Relaxed structures: Lu2YSc3O9

Biaxial strain was applied to Lu2YSc3O9 in the (0001) plane. Positive strain is tensile. The atoms and the rest of the lattice relaxed, so that the only stress is the imposed one.

Lu2YSc3O9 (P3m1), relaxed in MS2 (VASP):
{"group": "P3m1", "cell": {"a": 3.5, "c": 16.951}, "sites": [["Lu", "1a", 0, 0, 0.2432], ["Lu", "1c", "2/3", "1/3", 0.4151], ["O", "1a", 0, 0, 0.1061], ["O", "1a", 0, 0, 0.4504], ["O", "1a", 0, 0, 0.7908], ["O", "1b", "1/3", "2/3", 0.3269], ["O", "1b", "1/3", "2/3", 0.6787], ["O", "1b", "1/3", "2/3", 0.9956], ["O", "1c", "2/3", "1/3", 0.2043], ["O", "1c", "2/3", "1/3", 0.5512], ["O", "1c", "2/3", "1/3", 0.8868], ["Sc", "1a", 0, 0, 0.9193], ["Sc", "1c", "2/3", "1/3", 0.0765], ["Sc", "1c", "2/3", "1/3", 0.7615], ["Y", "1a", 0, 0, 0.5935]]}

Lu2YSc3O9 (P3m1), -3% biaxial strain in the (0001) plane, relaxed in r2SCAN (VASP):
{"group": "P3m1", "cell": {"a": 3.398, "c": 17.651}, "sites": [["Lu", "1a", 0, 0, 0.245], ["Lu", "1c", "2/3", "1/3", 0.4138], ["O", "1a", 0, 0, 0.1072], ["O", "1a", 0, 0, 0.4513], ["O", "1a", 0, 0, 0.791], ["O", "1b", "1/3", "2/3", 0.3266], ["O", "1b", "1/3", "2/3", 0.6787], ["O", "1b", "1/3", "2/3", 0.9954], ["O", "1c", "2/3", "1/3", 0.203], ["O", "1c", "2/3", "1/3", 0.5502], ["O", "1c", "2/3", "1/3", 0.8848], ["Sc", "1a", 0, 0, 0.9195], ["Sc", "1c", "2/3", "1/3", 0.077], ["Sc", "1c", "2/3", "1/3", 0.7611], ["Y", "1a", 0, 0, 0.5954]]}

Lu2YSc3O9 (P3m1), -3% biaxial strain in the (0001) plane, relaxed in PBEsol (VASP):
{"group": "P3m1", "cell": {"a": 3.382, "c": 17.483}, "sites": [["Lu", "1a", 0, 0, 0.2448], ["Lu", "1c", "2/3", "1/3", 0.4141], ["O", "1a", 0, 0, 0.1069], ["O", "1a", 0, 0, 0.452], ["O", "1a", 0, 0, 0.7912], ["O", "1b", "1/3", "2/3", 0.3266], ["O", "1b", "1/3", "2/3", 0.6789], ["O", "1b", "1/3", "2/3", 0.9951], ["O", "1c", "2/3", "1/3", 0.2024], ["O", "1c", "2/3", "1/3", 0.5503], ["O", "1c", "2/3", "1/3", 0.8847], ["Sc", "1a", 0, 0, 0.9193], ["Sc", "1c", "2/3", "1/3", 0.0766], ["Sc", "1c", "2/3", "1/3", 0.7612], ["Y", "1a", 0, 0, 0.5957]]}

Lu2YSc3O9 (P3m1), -1.5% biaxial strain in the (0001) plane, relaxed in r2SCAN (VASP):
{"group": "P3m1", "cell": {"a": 3.451, "c": 17.328}, "sites": [["Lu", "1a", 0, 0, 0.2445], ["Lu", "1c", "2/3", "1/3", 0.4148], ["O", "1a", 0, 0, 0.1069], ["O", "1a", 0, 0, 0.451], ["O", "1a", 0, 0, 0.7907], ["O", "1b", "1/3", "2/3", 0.3265], ["O", "1b", "1/3", "2/3", 0.6784], ["O", "1b", "1/3", "2/3", 0.9952], ["O", "1c", "2/3", "1/3", 0.2035], ["O", "1c", "2/3", "1/3", 0.5505], ["O", "1c", "2/3", "1/3", 0.8852], ["Sc", "1a", 0, 0, 0.919], ["Sc", "1c", "2/3", "1/3", 0.0776], ["Sc", "1c", "2/3", "1/3", 0.7615], ["Y", "1a", 0, 0, 0.5946]]}

Lu2YSc3O9 (P3m1), -1.5% biaxial strain in the (0001) plane, relaxed in PBEsol (VASP):
{"group": "P3m1", "cell": {"a": 3.435, "c": 17.164}, "sites": [["Lu", "1a", 0, 0, 0.2442], ["Lu", "1c", "2/3", "1/3", 0.415], ["O", "1a", 0, 0, 0.1066], ["O", "1a", 0, 0, 0.4516], ["O", "1a", 0, 0, 0.7909], ["O", "1b", "1/3", "2/3", 0.3265], ["O", "1b", "1/3", "2/3", 0.6785], ["O", "1b", "1/3", "2/3", 0.9951], ["O", "1c", "2/3", "1/3", 0.2029], ["O", "1c", "2/3", "1/3", 0.5506], ["O", "1c", "2/3", "1/3", 0.8852], ["Sc", "1a", 0, 0, 0.919], ["Sc", "1c", "2/3", "1/3", 0.0772], ["Sc", "1c", "2/3", "1/3", 0.7617], ["Y", "1a", 0, 0, 0.5949]]}

Lu2YSc3O9 (P3m1), +1.5% biaxial strain in the (0001) plane, relaxed in r2SCAN (VASP):
{"group": "P3m1", "cell": {"a": 3.556, "c": 16.739}, "sites": [["Lu", "1a", 0, 0, 0.2433], ["Lu", "1c", "2/3", "1/3", 0.4157], ["O", "1a", 0, 0, 0.1056], ["O", "1a", 0, 0, 0.4497], ["O", "1a", 0, 0, 0.7903], ["O", "1b", "1/3", "2/3", 0.326], ["O", "1b", "1/3", "2/3", 0.6782], ["O", "1b", "1/3", "2/3", 0.9951], ["O", "1c", "2/3", "1/3", 0.2043], ["O", "1c", "2/3", "1/3", 0.5517], ["O", "1c", "2/3", "1/3", 0.8868], ["Sc", "1a", 0, 0, 0.9191], ["Sc", "1c", "2/3", "1/3", 0.0778], ["Sc", "1c", "2/3", "1/3", 0.7625], ["Y", "1a", 0, 0, 0.5938]]}

Lu2YSc3O9 (P3m1), +1.5% biaxial strain in the (0001) plane, relaxed in PBEsol (VASP):
{"group": "P3m1", "cell": {"a": 3.539, "c": 16.573}, "sites": [["Lu", "1a", 0, 0, 0.2432], ["Lu", "1c", "2/3", "1/3", 0.4159], ["O", "1a", 0, 0, 0.105], ["O", "1a", 0, 0, 0.4502], ["O", "1a", 0, 0, 0.7902], ["O", "1b", "1/3", "2/3", 0.326], ["O", "1b", "1/3", "2/3", 0.6783], ["O", "1b", "1/3", "2/3", 0.9949], ["O", "1c", "2/3", "1/3", 0.2039], ["O", "1c", "2/3", "1/3", 0.552], ["O", "1c", "2/3", "1/3", 0.887], ["Sc", "1a", 0, 0, 0.9191], ["Sc", "1c", "2/3", "1/3", 0.0773], ["Sc", "1c", "2/3", "1/3", 0.7626], ["Y", "1a", 0, 0, 0.5943]]}

Lu2YSc3O9 (P3m1), +1.5% biaxial strain in the (0001) plane, relaxed in MS2 (VASP):
{"group": "P3m1", "cell": {"a": 3.552, "c": 16.663}, "sites": [["Lu", "1a", 0, 0, 0.2433], ["Lu", "1c", "2/3", "1/3", 0.4152], ["O", "1a", 0, 0, 0.1056], ["O", "1a", 0, 0, 0.4491], ["O", "1a", 0, 0, 0.7902], ["O", "1b", "1/3", "2/3", 0.3266], ["O", "1b", "1/3", "2/3", 0.6782], ["O", "1b", "1/3", "2/3", 0.9959], ["O", "1c", "2/3", "1/3", 0.2051], ["O", "1c", "2/3", "1/3", 0.5513], ["O", "1c", "2/3", "1/3", 0.8879], ["Sc", "1a", 0, 0, 0.9199], ["Sc", "1c", "2/3", "1/3", 0.077], ["Sc", "1c", "2/3", "1/3", 0.7619], ["Y", "1a", 0, 0, 0.5928]]}

Lu2YSc3O9 (P3m1), +3% biaxial strain in the (0001) plane, relaxed in r2SCAN (VASP):
{"group": "P3m1", "cell": {"a": 3.608, "c": 16.445}, "sites": [["Lu", "1a", 0, 0, 0.2428], ["Lu", "1c", "2/3", "1/3", 0.4158], ["O", "1a", 0, 0, 0.1044], ["O", "1a", 0, 0, 0.4489], ["O", "1a", 0, 0, 0.7901], ["O", "1b", "1/3", "2/3", 0.3257], ["O", "1b", "1/3", "2/3", 0.6783], ["O", "1b", "1/3", "2/3", 0.9951], ["O", "1c", "2/3", "1/3", 0.2047], ["O", "1c", "2/3", "1/3", 0.5525], ["O", "1c", "2/3", "1/3", 0.888], ["Sc", "1a", 0, 0, 0.9195], ["Sc", "1c", "2/3", "1/3", 0.0775], ["Sc", "1c", "2/3", "1/3", 0.763], ["Y", "1a", 0, 0, 0.5938]]}

Lu2YSc3O9 (P3m1), +3% biaxial strain in the (0001) plane, relaxed in PBEsol (VASP):
{"group": "P3m1", "cell": {"a": 3.591, "c": 16.27}, "sites": [["Lu", "1a", 0, 0, 0.2426], ["Lu", "1c", "2/3", "1/3", 0.4161], ["O", "1a", 0, 0, 0.1036], ["O", "1a", 0, 0, 0.4494], ["O", "1a", 0, 0, 0.79], ["O", "1b", "1/3", "2/3", 0.3256], ["O", "1b", "1/3", "2/3", 0.6785], ["O", "1b", "1/3", "2/3", 0.9947], ["O", "1c", "2/3", "1/3", 0.2043], ["O", "1c", "2/3", "1/3", 0.553], ["O", "1c", "2/3", "1/3", 0.8883], ["Sc", "1a", 0, 0, 0.9196], ["Sc", "1c", "2/3", "1/3", 0.0768], ["Sc", "1c", "2/3", "1/3", 0.7631], ["Y", "1a", 0, 0, 0.5943]]}

Lu2YSc3O9 (P3m1), +3% biaxial strain in the (0001) plane, relaxed in MS2 (VASP):
{"group": "P3m1", "cell": {"a": 3.605, "c": 16.356}, "sites": [["Lu", "1a", 0, 0, 0.2432], ["Lu", "1c", "2/3", "1/3", 0.4149], ["O", "1a", 0, 0, 0.1049], ["O", "1a", 0, 0, 0.4478], ["O", "1a", 0, 0, 0.7897], ["O", "1b", "1/3", "2/3", 0.326], ["O", "1b", "1/3", "2/3", 0.6778], ["O", "1b", "1/3", "2/3", 0.9963], ["O", "1c", "2/3", "1/3", 0.206], ["O", "1c", "2/3", "1/3", 0.5515], ["O", "1c", "2/3", "1/3", 0.8894], ["Sc", "1a", 0, 0, 0.9209], ["Sc", "1c", "2/3", "1/3", 0.0773], ["Sc", "1c", "2/3", "1/3", 0.7621], ["Y", "1a", 0, 0, 0.5923]]}

Lu2YSc3O9 (P3m1), +3% biaxial strain in the (0001) plane, other dimensions held, relaxed in r2SCAN (VASP):
{"group": "P3m1", "cell": {"a": 3.608, "c": 17.032}, "sites": [["Lu", "1a", 0, 0, 0.2431], ["Lu", "1c", "2/3", "1/3", 0.4169], ["O", "1a", 0, 0, 0.1063], ["O", "1a", 0, 0, 0.4492], ["O", "1a", 0, 0, 0.7906], ["O", "1b", "1/3", "2/3", 0.3255], ["O", "1b", "1/3", "2/3", 0.6773], ["O", "1b", "1/3", "2/3", 0.9946], ["O", "1c", "2/3", "1/3", 0.2044], ["O", "1c", "2/3", "1/3", 0.5516], ["O", "1c", "2/3", "1/3", 0.8859], ["Sc", "1a", 0, 0, 0.9182], ["Sc", "1c", "2/3", "1/3", 0.0794], ["Sc", "1c", "2/3", "1/3", 0.7636], ["Y", "1a", 0, 0, 0.5932]]}

Lu2YSc3O9 (P3m1), +3% biaxial strain in the (0001) plane, other dimensions held, relaxed in PBEsol (VASP):
{"group": "P3m1", "cell": {"a": 3.591, "c": 16.864}, "sites": [["Lu", "1a", 0, 0, 0.2427], ["Lu", "1c", "2/3", "1/3", 0.417], ["O", "1a", 0, 0, 0.1056], ["O", "1a", 0, 0, 0.4497], ["O", "1a", 0, 0, 0.7908], ["O", "1b", "1/3", "2/3", 0.3254], ["O", "1b", "1/3", "2/3", 0.6776], ["O", "1b", "1/3", "2/3", 0.9944], ["O", "1c", "2/3", "1/3", 0.2039], ["O", "1c", "2/3", "1/3", 0.5519], ["O", "1c", "2/3", "1/3", 0.8863], ["Sc", "1a", 0, 0, 0.9184], ["Sc", "1c", "2/3", "1/3", 0.0789], ["Sc", "1c", "2/3", "1/3", 0.7638], ["Y", "1a", 0, 0, 0.5936]]}

Lu2YSc3O9 (P3m1), +3% biaxial strain in the (0001) plane, other dimensions held, relaxed in MS2 (VASP):
{"group": "P3m1", "cell": {"a": 3.605, "c": 16.95}, "sites": [["Lu", "1a", 0, 0, 0.2455], ["Lu", "1c", "2/3", "1/3", 0.4153], ["O", "1a", 0, 0, 0.1082], ["O", "1a", 0, 0, 0.4473], ["O", "1a", 0, 0, 0.7895], ["O", "1b", "1/3", "2/3", 0.3265], ["O", "1b", "1/3", "2/3", 0.6759], ["O", "1b", "1/3", "2/3", 0.9958], ["O", "1c", "2/3", "1/3", 0.2072], ["O", "1c", "2/3", "1/3", 0.5497], ["O", "1c", "2/3", "1/3", 0.8865], ["Sc", "1a", 0, 0, 0.9189], ["Sc", "1c", "2/3", "1/3", 0.0807], ["Sc", "1c", "2/3", "1/3", 0.762], ["Y", "1a", 0, 0, 0.591]]}
